Relaxed structures: TiRu

The amount of La in TiRu was varied, by putting it in place of one Ti atom in cells of 32, 16 and 8 atoms. In each cell the atoms and the lattice relaxed.

La substituting for Ti in TiRu (Pm-3m), 6.25% La, relaxed in r2SCAN (our DFT code):
{"group": "Fm-3m", "cell": {"a": 12.393}, "sites": [["La", "4a", 0, 0, 0], ["Ru", "32f", 0.124, 0.124, 0.376], ["Ru", "32f", 0.1303, 0.1303, 0.1303], ["Ti", "4b", 0, 0, 0.5], ["Ti", "8c", 0.25, 0.25, 0.25], ["Ti", "24d", 0, 0.25, 0.25], ["Ti", "24e", 0, 0, 0.2568]]}

La substituting for Ti in TiRu (Pm-3m), 6.25% La, relaxed in PBEsol (our DFT code):
{"group": "Fm-3m", "cell": {"a": 12.302}, "sites": [["La", "4a", 0, 0, 0], ["Ru", "32f", 0.1242, 0.1242, 0.3758], ["Ru", "32f", 0.1298, 0.1298, 0.1298], ["Ti", "4b", 0, 0, 0.5], ["Ti", "8c", 0.25, 0.25, 0.25], ["Ti", "24d", 0, 0.25, 0.25], ["Ti", "24e", 0, 0, 0.2566]]}

La substituting for Ti in TiRu (Pm-3m), 6.25% La, relaxed in r2SCAN+SOC (our DFT code):
{"group": "Fm-3m", "cell": {"a": 12.394}, "sites": [["La", "4a", 0, 0, 0], ["Ru", "32f", 0.124, 0.124, 0.376], ["Ru", "32f", 0.1303, 0.1303, 0.1303], ["Ti", "4b", 0, 0, 0.5], ["Ti", "8c", 0.25, 0.25, 0.25], ["Ti", "24d", 0, 0.25, 0.25], ["Ti", "24e", 0, 0, 0.2567]]}

La substituting for Ti in TiRu (Pm-3m), 6.25% La, relaxed in HSE06 (our DFT code):
{"group": "Fm-3m", "cell": {"a": 12.353}, "sites": [["La", "4a", 0, 0, 0], ["Ru", "32f", 0.1238, 0.1238, 0.3762], ["Ru", "32f", 0.1306, 0.1306, 0.1306], ["Ti", "4b", 0, 0, 0.5], ["Ti", "8c", 0.25, 0.25, 0.25], ["Ti", "24d", 0, 0.25, 0.25], ["Ti", "24e", 0, 0, 0.2566]]}

La substituting for Ti in TiRu (Pm-3m), 12.5% La, relaxed in r2SCAN (our DFT code):
{"group": "Pm-3m", "cell": {"a": 6.253}, "sites": [["La", "1a", 0, 0, 0], ["Ru", "8g", 0.2583, 0.2583, 0.2583], ["Ti", "1b", 0.5, 0.5, 0.5], ["Ti", "3c", 0, 0.5, 0.5], ["Ti", "3d", 0, 0, 0.5]]}

La substituting for Ti in TiRu (Pm-3m), 12.5% La, relaxed in PBEsol (our DFT code):
{"group": "Pm-3m", "cell": {"a": 6.206}, "sites": [["La", "1a", 0, 0, 0], ["Ru", "8g", 0.2579, 0.2579, 0.2579], ["Ti", "1b", 0.5, 0.5, 0.5], ["Ti", "3c", 0, 0.5, 0.5], ["Ti", "3d", 0, 0, 0.5]]}

La substituting for Ti in TiRu (Pm-3m), 12.5% La, relaxed in r2SCAN+SOC (our DFT code):
{"group": "Pm-3m", "cell": {"a": 6.254}, "sites": [["La", "1a", 0, 0, 0], ["Ru", "8g", 0.2584, 0.2584, 0.2584], ["Ti", "1b", 0.5, 0.5, 0.5], ["Ti", "3c", 0, 0.5, 0.5], ["Ti", "3d", 0, 0, 0.5]]}

La substituting for Ti in TiRu (Pm-3m), 12.5% La, relaxed in HSE06 (our DFT code):
{"group": "Pm-3m", "cell": {"a": 6.235}, "sites": [["La", "1a", 0, 0, 0], ["Ru", "8g", 0.2587, 0.2587, 0.2587], ["Ti", "1b", 0.5, 0.5, 0.5], ["Ti", "3c", 0, 0.5, 0.5], ["Ti", "3d", 0, 0, 0.5]]}

La substituting for Ti in TiRu (Pm-3m), 25% La, relaxed in r2SCAN (our DFT code):
{"group": "Im-3m", "cell": {"a": 6.387}, "sites": [["La", "2a", 0, 0, 0], ["Ru", "8c", 0.25, 0.25, 0.25], ["Ti", "6b", 0, 0, 0.5]]}

La substituting for Ti in TiRu (Pm-3m), 25% La, relaxed in PBEsol (our DFT code):
{"group": "Im-3m", "cell": {"a": 6.332}, "sites": [["La", "2a", 0, 0, 0], ["Ru", "8c", 0.25, 0.25, 0.25], ["Ti", "6b", 0, 0, 0.5]]}

La substituting for Ti in TiRu (Pm-3m), 25% La, relaxed in WC (Quantum ESPRESSO):
{"group": "Im-3m", "cell": {"a": 6.348}, "sites": [["La", "2a", 0, 0, 0], ["Ru", "8c", 0.25, 0.25, 0.25], ["Ti", "6b", 0, 0, 0.5]]}

La substituting for Ti in TiRu (Pm-3m), 25% La, relaxed in r2SCAN+SOC (our DFT code):
{"group": "Im-3m", "cell": {"a": 6.389}, "sites": [["La", "2a", 0, 0, 0], ["Ru", "8c", 0.25, 0.25, 0.25], ["Ti", "6b", 0, 0, 0.5]]}

La substituting for Ti in TiRu (Pm-3m), 25% La, relaxed in HSE06 (our DFT code):
{"group": "Im-3m", "cell": {"a": 6.368}, "sites": [["La", "2a", 0, 0, 0], ["Ru", "8c", 0.25, 0.25, 0.25], ["Ti", "6b", 0, 0, 0.5]]}
